Crystal record: Cs2KAl3Bi3H3 (R3)

Cs2KAl3Bi3H3 was built from CsInBiH (P3m1) by replacing In by Al, then replacing 33.3% of the Cs by K in an ordered pattern.

Our DFT code relaxed the cell in HSE06, with our DFT code's soft PAW datasets, plane waves to 420 eV, Gaussian smearing of 0.02 eV. A copy was also relaxed with r2SCAN (our DFT code) and the machine-learned potential SevenNet-l3i5.

Computing times, on virtual CPUs of a shared Intel Xeon server
Method | k-points | One run
HSE06 (our DFT code) | 4×4×4 | 1.8 min on 2 CPUs
r2SCAN (our DFT code) | 4×4×4 | 74 s on 1 CPU
r2SCAN+D3(BJ) (our DFT code) | 4×4×4 | 30 s on 1 CPU
TM (VASP) | 4×4×4 | not given
r2SCANh (our DFT code) | 2×2×2 | 72 s on 1 CPU
SevenNet-l3i5 | n/a | under 1 s on 1 CPU
One run is the wall time to compute the 12-atom cell from scratch, at fixed geometry with those k-points, plus any analysis of its bands, orbitals and charges, which differs between methods. Semilocal runs correct the energies, forces and stresses of r2SCANh (our DFT code) for a coarse k-mesh, and a single run's time leaves them out.

Spin-orbit coupling is left out of the properties listed below, though the crystal holds Bi.

data_Cs2KAl3Bi3H3
_symmetry_space_group_name_H-M 'R3'
_symmetry_Int_Tables_number 146
_cell_length_a 7.85
_cell_length_b 7.85
_cell_length_c 19.706
_cell_angle_alpha 90
_cell_angle_beta 90
_cell_angle_gamma 120
loop_
_atom_site_label
_atom_site_fract_x
_atom_site_fract_y
_atom_site_fract_z
H1 0.3562 0.0191 0.2789
Al1 0.3436 0.0078 0.1951
K1 0 0 0.002
Cs1 0 0 0.6679
Cs2 0 0 0.3302
Bi1 0.3239 0.3299 0.1475

Cs has 3 H at 2.90 to 2.91 Å; K has 3 H at 2.69 Å.

Property | HSE06 | r2SCAN | SevenNet-l3i5
Band gap (eV) | 1.15 | 0.97 | n/a
Formation energy (eV/atom) | −0.332 | −0.370 | −0.283
Volume per atom (Å³) | 29.21 | 29.19 | 30.06
Bulk modulus (GPa) | n/a | n/a | 13
Harmonic-mean electron mass (m_e) | n/a | 0.076 | n/a

In HSE06 the gap is direct in this ordered cell. PBEsol in our DFT code disagrees on the band gap, giving 0.63 eV. Local-orbital LDA in the program CP2K disagrees on the volume per atom, giving 26.89 Å³.

At 0 K, HSE06 finds no imaginary vibration at the zone centre. Its HSE06 energy of mixing from CsAlBiH and KAlBiH in the P3m1 structure is +3 meV/atom.